Relaxed structures: Mo3VS8

Biaxial strain was applied to Mo3VS8 in the (0001) plane. Positive strain is tensile. The atoms and the rest of the lattice relaxed, so that the only stress is the imposed one.

Mo3VS8 (P-6m2), spin-polarized, relaxed in rev-vdW-DF2 (VASP):
{"group": "P-6m2", "cell": {"a": 3.166, "c": 24.395}, "sites": [["Mo", "1a", 0, 0, 0], ["Mo", "2h", "1/3", "2/3", 0.2524], ["S", "2g", 0, 0, 0.1881], ["S", "2g", 0, 0, 0.3167], ["S", "2h", "1/3", "2/3", 0.0643], ["S", "2h", "1/3", "2/3", 0.4393], ["V", "1b", 0, 0, 0.5]]}

Mo3VS8 (P-6m2), spin-polarized, relaxed in vdW-DF2 (SIESTA):
{"group": "P-6m2", "cell": {"a": 3.299, "c": 25.626}, "sites": [["Mo", "1a", 0, 0, 0], ["Mo", "2h", "1/3", "2/3", 0.251], ["S", "2g", 0, 0, 0.1889], ["S", "2g", 0, 0, 0.313], ["S", "2h", "1/3", "2/3", 0.062], ["S", "2h", "1/3", "2/3", 0.4407], ["V", "1b", 0, 0, 0.5]]}

Mo3VS8 (P-6m2), -1.5% biaxial strain in the (0001) plane, spin-polarized, relaxed in rev-vdW-DF2 (VASP):
{"group": "P-6m2", "cell": {"a": 3.119, "c": 24.554}, "sites": [["Mo", "1a", 0, 0, 0], ["Mo", "2h", "1/3", "2/3", 0.2524], ["S", "2g", 0, 0, 0.1878], ["S", "2g", 0, 0, 0.3169], ["S", "2h", "1/3", "2/3", 0.0646], ["S", "2h", "1/3", "2/3", 0.4392], ["V", "1b", 0, 0, 0.5]]}

Mo3VS8 (P-6m2), -1.5% biaxial strain in the (0001) plane, spin-polarized, relaxed in vdW-DF2 (SIESTA):
{"group": "P-6m2", "cell": {"a": 3.25, "c": 25.802}, "sites": [["Mo", "1a", 0, 0, 0], ["Mo", "2h", "1/3", "2/3", 0.2512], ["S", "2g", 0, 0, 0.189], ["S", "2g", 0, 0, 0.3134], ["S", "2h", "1/3", "2/3", 0.0622], ["S", "2h", "1/3", "2/3", 0.4407], ["V", "1b", 0, 0, 0.5]]}

Mo3VS8 (P-6m2), -0.75% biaxial strain in the (0001) plane, spin-polarized, relaxed in rev-vdW-DF2 (VASP):
{"group": "P-6m2", "cell": {"a": 3.142, "c": 24.475}, "sites": [["Mo", "1a", 0, 0, 0], ["Mo", "2h", "1/3", "2/3", 0.2524], ["S", "2g", 0, 0, 0.188], ["S", "2g", 0, 0, 0.3168], ["S", "2h", "1/3", "2/3", 0.0644], ["S", "2h", "1/3", "2/3", 0.4393], ["V", "1b", 0, 0, 0.5]]}

Mo3VS8 (P-6m2), -0.75% biaxial strain in the (0001) plane, spin-polarized, relaxed in vdW-DF2 (SIESTA):
{"group": "P-6m2", "cell": {"a": 3.275, "c": 25.715}, "sites": [["Mo", "1a", 0, 0, 0], ["Mo", "2h", "1/3", "2/3", 0.2512], ["S", "2g", 0, 0, 0.1891], ["S", "2g", 0, 0, 0.3133], ["S", "2h", "1/3", "2/3", 0.0621], ["S", "2h", "1/3", "2/3", 0.4407], ["V", "1b", 0, 0, 0.5]]}

Mo3VS8 (P-6m2), +0.75% biaxial strain in the (0001) plane, spin-polarized, relaxed in rev-vdW-DF2 (VASP):
{"group": "P-6m2", "cell": {"a": 3.19, "c": 24.317}, "sites": [["Mo", "1a", 0, 0, 0], ["Mo", "2h", "1/3", "2/3", 0.2524], ["S", "2g", 0, 0, 0.1882], ["S", "2g", 0, 0, 0.3166], ["S", "2h", "1/3", "2/3", 0.0642], ["S", "2h", "1/3", "2/3", 0.4394], ["V", "1b", 0, 0, 0.5]]}

Mo3VS8 (P-6m2), +0.75% biaxial strain in the (0001) plane, spin-polarized, relaxed in vdW-DF2 (SIESTA):
{"group": "P-6m2", "cell": {"a": 3.324, "c": 25.536}, "sites": [["Mo", "1a", 0, 0, 0], ["Mo", "2h", "1/3", "2/3", 0.2511], ["S", "2g", 0, 0, 0.1891], ["S", "2g", 0, 0, 0.3131], ["S", "2h", "1/3", "2/3", 0.062], ["S", "2h", "1/3", "2/3", 0.4407], ["V", "1b", 0, 0, 0.5]]}

Mo3VS8 (P-6m2), +1.5% biaxial strain in the (0001) plane, spin-polarized, relaxed in rev-vdW-DF2 (VASP):
{"group": "P-6m2", "cell": {"a": 3.214, "c": 24.239}, "sites": [["Mo", "1a", 0, 0, 0], ["Mo", "2h", "1/3", "2/3", 0.2524], ["S", "2g", 0, 0, 0.1884], ["S", "2g", 0, 0, 0.3165], ["S", "2h", "1/3", "2/3", 0.0641], ["S", "2h", "1/3", "2/3", 0.4394], ["V", "1b", 0, 0, 0.5]]}

Mo3VS8 (P-6m2), +1.5% biaxial strain in the (0001) plane, spin-polarized, relaxed in vdW-DF2 (SIESTA):
{"group": "P-6m2", "cell": {"a": 3.349, "c": 25.463}, "sites": [["Mo", "1a", 0, 0, 0], ["Mo", "2h", "1/3", "2/3", 0.2511], ["S", "2g", 0, 0, 0.1892], ["S", "2g", 0, 0, 0.313], ["S", "2h", "1/3", "2/3", 0.0619], ["S", "2h", "1/3", "2/3", 0.4407], ["V", "1b", 0, 0, 0.5]]}

Mo3VS8 (P-6m2), +1.5% biaxial strain in the (0001) plane, other dimensions held, spin-polarized, relaxed in rev-vdW-DF2 (VASP):
{"group": "P-6m2", "cell": {"a": 3.214, "c": 24.394}, "sites": [["Mo", "1a", 0, 0, 0], ["Mo", "2h", "1/3", "2/3", 0.2524], ["S", "2g", 0, 0, 0.1887], ["S", "2g", 0, 0, 0.316], ["S", "2h", "1/3", "2/3", 0.0637], ["S", "2h", "1/3", "2/3", 0.4398], ["V", "1b", 0, 0, 0.5]]}

Mo3VS8 (P-6m2), +1.5% biaxial strain in the (0001) plane, other dimensions held, spin-polarized, relaxed in vdW-DF2 (SIESTA):
{"group": "P-6m2", "cell": {"a": 3.349, "c": 25.626}, "sites": [["Mo", "1a", 0, 0, 0], ["Mo", "2h", "1/3", "2/3", 0.2511], ["S", "2g", 0, 0, 0.1896], ["S", "2g", 0, 0, 0.3127], ["S", "2h", "1/3", "2/3", 0.0615], ["S", "2h", "1/3", "2/3", 0.4411], ["V", "1b", 0, 0, 0.5]]}
